Computed properties of Pd3Pt3Cu4 (P2/m)

This crystal was derived from Pd3Ag2 (R-3m) by replacing Ag by Cu, then making a 1 + 1 superlattice of Pd and Pt (11-20) planes ({110} on the underlying cubic axes).

Method
Structure relaxed by r2SCAN in our DFT code. Relaxed separately: the hybrid HSE06 (our DFT code) and PBEsol (our DFT code).

Computing times, on virtual CPUs of a shared AMD EPYC server
Method | k-points | One run
r2SCAN (our DFT code) | 12×7×3 | 88 s on 1 CPU
r2SCAN (VASP) | 12×7×3 | not given
PBEsol (our DFT code) | 12×7×3 | 77 s on 1 CPU
rMS-RPBEl (VASP) | 12×7×3 | not given
r2SCAN+D3(BJ)-ATM (our DFT code) | 12×7×3 | 52 s on 1 CPU
HSE06 (our DFT code) | 11×7×3 | 56 s on 8 CPUs
HISS (our DFT code) | 11×7×3 | 56 s on 8 CPUs
One run is the wall time to compute the 10-atom cell from scratch, at fixed geometry with those k-points, plus any analysis of its bands, orbitals and charges, which differs between methods.

HSE06 tends to make a metal's bands too wide and its moments too large, so a GGA is often nearer to measurement. The density of states is a broadened average over interpolated bands, and can be 20% or more from the value at the Fermi level itself.

Structure
The crystal is monoclinic (P2/m). Its primitive cell in JSON:
{"lattice_angstrom": [[0.0, 0.0, -2.7089], [0.693, -4.6523, 0.0], [-10.9665, 0.0453, 0.0]], "species": ["Pt", "Pt", "Pt", "Pd", "Pd", "Pd", "Cu", "Cu", "Cu", "Cu"], "fractional": [[0.0, 0.0, 0.0], [0.0, 0.4009, 0.216], [0.0, 0.5991, 0.784], [0.5, 0.5, 0.0], [0.5, 0.9007, 0.218], [0.5, 0.0993, 0.782], [0.0, 0.1991, 0.5885], [0.5, 0.6966, 0.59], [0.0, 0.8009, 0.4115], [0.5, 0.3034, 0.41]]}

Properties
Property | r2SCAN | HSE06 | PBEsol
Formation energy (eV/atom) | −0.062 | −0.095 | −0.050
Volume per atom (Å³) | 13.81 | 13.93 | 13.56
Bulk modulus (GPa) | n/a | n/a | 215
Density of states within 0.4 eV of E_F (states/eV per atom) | 0.79 | 0.56 | 0.85
Shear modulus (GPa) | n/a | n/a | 76
Debye temperature from elasticity (K) | n/a | n/a | 325

It has no band gap in r2SCAN, and the states at the Fermi level are mainly Pt d and Pd d. It has none in HSE06 or HISS either. The force field EAM disagrees on the shear modulus, giving 50 GPa.

Stability
At 0 K, PBEsol finds no imaginary vibration at the zone centre.